Computed properties of V2Ni3PtSi6 (Fmm2)

This crystal was built from VNi2Si3 (P-4m2; itself made from NiSi2 by substitution) by replacing 25% of the Ni by Pt in an ordered pattern.

How was it computed?
The geometry is from r2SCAN (VASP, 500 eV cutoff) under symmetry constraints. Values from PBEsol (GPAW) and the machine-learned potential PET-OMat-S follow a separate relaxation.

Computing times, on virtual CPUs of a shared Intel Xeon server
Method | k-points | One run
r2SCAN (VASP) | 6×6×6 | not given
r2SCAN (GPAW) | 6×6×6 | 21 min on 8 CPUs
PBEsol (GPAW) | 6×6×6 | 7.6 min on 8 CPUs
PET-OMat-S | n/a | under 1 s on 1 CPU
PBEsol+DMFT (w2dynamics) | 6×6×6 | not given
One run is the wall time to compute the 12-atom cell from scratch, at fixed geometry with those k-points, plus any analysis of its bands, orbitals and charges, which differs between methods. DMFT's k-points and times are for primitive cells, which can have fewer atoms, and one run covers its bands and all the iterations of its loop.

r2SCAN tends to overstate a metal's moments. The spins were started parallel, and another order may lie lower.

Where are the atoms?
{"space_group": "Fmm2 (No. 42)", "abc_angstrom": [7.708, 7.78, 11.178], "angles": [90, 90, 90], "sites": [["Si", "8d", 0.2596, 0, 0.2441], ["Si", "8d", 0.2414, 0, 0.0058], ["Si", "8c", 0, 0.2401, 0.0029], ["V", "8c", 0, 0.2604, 0.2463], ["Pt", "4a", 0, 0, 0.3771], ["Ni", "4a", 0, 0, 0.8805], ["Ni", "8b", 0.25, 0.25, 0.1221]]}

What does the calculation predict?
Method | Formation energy (eV/atom) | Spin moment per atom (μB) | Volume per atom (Å³) | Bulk modulus (GPa)
r2SCAN | −0.373 | 0.16 | 13.96 | n/a
PBEsol | −0.400 | 0.04 | 13.93 | n/a
PET-OMat-S | −0.371 | n/a | 14.22 | 160

It has no band gap in r2SCAN, and the states at the Fermi level are mainly V d and Ni d. Dynamical mean-field theory (PBEsol+DMFT in w2dynamics; U = 8.5 eV and J = 0.93 eV on Ni d; U = 4.9 eV and J = 0.64 eV on V d) describes the paramagnet at 600 K. Such results depend on U and J. The paramagnet is a Fermi liquid. It has a mass enhancement of 1.5 and unscreened d moments of up to 0.7 μB.

What is known of its stability?
At 0 K, PET-OMat-S finds no imaginary vibration at the zone centre. Its r2SCAN energy of mixing from VNi2Si3 and VPt2Si3 in the P-4m2 structure is +5 meV/atom.